Crystal record: Cd3Ni3B4O12 (R3)

The starting structure is that of Cd3Zn3B4O12 (R3), with Zn replaced by Ni.

Method
VASP relaxed the atoms and the lattice in PBE+U, with PBE PAW potentials (B, O, Ni_pv, Cd), a 520 eV cutoff, Gaussian smearing of 0.05 eV, U = 6.2 eV on Ni d and 4×4×4 k-points along the computed cell's own vectors. r2SCAN was run once at that geometry, with no U, from the same starting spins. The spins are collinear and spin–orbit coupling is left out, so no moment has an orbital part. An atom's moment is the part within a sphere round it, so the atoms' moments needn't add up to the cell's. In a test, such moments on V to Ni lay typically 0.2 to 0.4 μB from measured ordered moments. In a test, a search of spin orders like the one below ended with antiparallel spins for three in four known antiferromagnets, and with parallel ones for seven in eight ferromagnets.

Computing times, on virtual CPUs of a shared server
Method | k-points | Work | Runs | Total CPU time
PBE+U (VASP) | 4×4×4 | 1 cell of 22 atoms, relaxed | 7 | 4.6 h
r2SCAN (VASP) | 4×4×4 | 1 cell of 22 atoms, fixed geometry | 1 | 1.9 h
A total includes any relaxation, mostly from another method's geometry, and further runs for band edges, spin states, other properties or references, whose cells and meshes can differ.

A machine-learned potential finds that the relaxed structure, once disturbed, distorts and gains about 13 meV per atom or more. The PBE+U formation energy is against the pure elements, each relaxed by the same method but with no U on Ni. It includes the fitted corrections of Wang et al. (2021) that the Materials Project uses: −0.687 eV for each O and −2.541 eV for each Ni. In a test on known compounds, such values lay typically 0.05 eV per atom from measured enthalpies, and over 0.18 in one case of ten. It doesn't show whether the crystal is stable against other compounds.

Structure
The crystal is trigonal (R3). Its 22-atom cell in POSCAR format:
Cd3Ni3B4O12
1.0
4.231 2.4428 4.2577
-4.231 2.4428 4.2577
0 -4.8855 4.2577
B O Ni Cd
4 12 3 3
Direct
0.8906 0.8906 0.8906
0.4102 0.4102 0.4102
0.6376 0.6376 0.6376
0.151 0.151 0.151
0.7961 0.0821 0.7993
0.7993 0.7961 0.0821
0.0821 0.7993 0.7961
0.3527 0.2798 0.5939
0.5939 0.3527 0.2798
0.2798 0.5939 0.3527
0.8243 0.5762 0.5168
0.5168 0.8243 0.5762
0.5762 0.5168 0.8243
0.3412 0.0464 0.0678
0.0678 0.3412 0.0464
0.0464 0.0678 0.3412
0.5064 0.2269 0.8484
0.8484 0.5064 0.2269
0.2269 0.8484 0.5064
0.0125 0.3333 0.7094
0.7094 0.0125 0.3333
0.3333 0.7094 0.0125

Spin moments in μB, in the same order of atoms:
PBE+U: 0.00 0.00 0.00 0.00 0.03 0.03 −0.03 0.03 0.03 −0.03 0.02 −0.02 0.03 0.01 0.02 −0.01 1.81 1.81 −1.81 0.00 0.00 0.00
r2SCAN: 0.00 0.00 0.00 0.00 0.06 0.05 −0.05 0.06 0.06 −0.05 0.04 −0.04 0.04 0.02 0.03 −0.02 1.70 1.70 −1.69 0.00 0.00 0.00

Results
Net spin moment of the 22-atom cell: PBE+U gives 2.00 μB, r2SCAN gives 2.00 μB
Formation energy: PBE+U gives −1.982 eV/atom
Volume: PBE+U gives 12.00 Å³ per atom

In PBE+U the state given has antiparallel spins that don't cancel, and a gap at the computed k-points. Its spins started with sizes of 3 μB on Ni. The crystal was first relaxed from a start with parallel spins, and one other pattern of signs was then tried at that geometry. That lay 2 meV per atom of Ni below the first state, so it was relaxed in its turn and is the one given. The first had parallel spins, with a net moment of 6.00 μB for this cell. So small a difference leaves the true order open. The relaxation kept the symmetry of the atoms and their starting spins. Any distortions of under 0.02 Å were then averaged out.